Relaxed structures: SnSi7C8

In SnSi7C8, every Sn atom was replaced by Ge or Pb. Each began in the structure of SnSi7C8, and the atoms and the lattice relaxed within its symmetry.

SnSi7C8 (P-4m2), relaxed in PBEsol:
{"group": "P-4m2", "cell": {"a": 3.136, "c": 17.812}, "sites": [["C", "2g", 0, 0.5, 0.0604], ["C", "2g", 0, 0.5, 0.3018], ["C", "2g", 0, 0.5, 0.5795], ["C", "2g", 0, 0.5, 0.8189], ["Si", "1a", 0, 0, 0], ["Si", "2e", 0, 0, 0.2414], ["Si", "2f", 0.5, 0.5, 0.1207], ["Si", "2f", 0.5, 0.5, 0.3623], ["Sn", "1d", 0, 0, 0.5]]}

SnSi7C8 (P-4m2), relaxed in r2SCAN+rVV10:
{"group": "P-4m2", "cell": {"a": 3.132, "c": 17.81}, "sites": [["C", "2g", 0, 0.5, 0.0604], ["C", "2g", 0, 0.5, 0.3018], ["C", "2g", 0, 0.5, 0.5796], ["C", "2g", 0, 0.5, 0.8189], ["Si", "1a", 0, 0, 0], ["Si", "2e", 0, 0, 0.2414], ["Si", "2f", 0.5, 0.5, 0.1207], ["Si", "2f", 0.5, 0.5, 0.3623], ["Sn", "1d", 0, 0, 0.5]]}

GeSi7C8 (P-4m2), relaxed in PBEsol:
{"group": "P-4m2", "cell": {"a": 3.1, "c": 17.522}, "sites": [["C", "2g", 0, 0.5, 0.0619], ["C", "2g", 0, 0.5, 0.3095], ["C", "2g", 0, 0.5, 0.5677], ["C", "2g", 0, 0.5, 0.8143], ["Ge", "1d", 0, 0, 0.5], ["Si", "1a", 0, 0, 0], ["Si", "2e", 0, 0, 0.2476], ["Si", "2f", 0.5, 0.5, 0.1238], ["Si", "2f", 0.5, 0.5, 0.3713]]}

PbSi7C8 (P-4m2), relaxed in PBEsol:
{"group": "P-4m2", "cell": {"a": 3.149, "c": 17.965}, "sites": [["C", "2g", 0, 0.5, 0.0596], ["C", "2g", 0, 0.5, 0.2982], ["C", "2g", 0, 0.5, 0.5854], ["C", "2g", 0, 0.5, 0.8211], ["Pb", "1d", 0, 0, 0.5], ["Si", "1a", 0, 0, 0], ["Si", "2e", 0, 0, 0.2386], ["Si", "2f", 0.5, 0.5, 0.1193], ["Si", "2f", 0.5, 0.5, 0.3582]]}

PbSi7C8 (P-4m2), relaxed in r2SCAN+rVV10:
{"group": "P-4m2", "cell": {"a": 3.145, "c": 17.972}, "sites": [["C", "2g", 0, 0.5, 0.0596], ["C", "2g", 0, 0.5, 0.2982], ["C", "2g", 0, 0.5, 0.5856], ["C", "2g", 0, 0.5, 0.8211], ["Pb", "1d", 0, 0, 0.5], ["Si", "1a", 0, 0, 0], ["Si", "2e", 0, 0, 0.2385], ["Si", "2f", 0.5, 0.5, 0.1193], ["Si", "2f", 0.5, 0.5, 0.3582]]}

GeSi7C8 (P-4m2), held on the lattice of SnSi7C8, relaxed in r2SCAN:
{"group": "P-4m2", "cell": {"a": 3.136, "c": 17.831}, "sites": [["C", "2g", 0, 0.5, 0.0619], ["C", "2g", 0, 0.5, 0.3095], ["C", "2g", 0, 0.5, 0.5677], ["C", "2g", 0, 0.5, 0.8143], ["Ge", "1d", 0, 0, 0.5], ["Si", "1a", 0, 0, 0], ["Si", "2e", 0, 0, 0.2476], ["Si", "2f", 0.5, 0.5, 0.1238], ["Si", "2f", 0.5, 0.5, 0.3714]]}

GeSi7C8 (P-4m2), held on the lattice of SnSi7C8, relaxed in PBEsol:
{"group": "P-4m2", "cell": {"a": 3.136, "c": 17.812}, "sites": [["C", "2g", 0, 0.5, 0.0619], ["C", "2g", 0, 0.5, 0.3095], ["C", "2g", 0, 0.5, 0.5677], ["C", "2g", 0, 0.5, 0.8143], ["Ge", "1d", 0, 0, 0.5], ["Si", "1a", 0, 0, 0], ["Si", "2e", 0, 0, 0.2476], ["Si", "2f", 0.5, 0.5, 0.1238], ["Si", "2f", 0.5, 0.5, 0.3713]]}
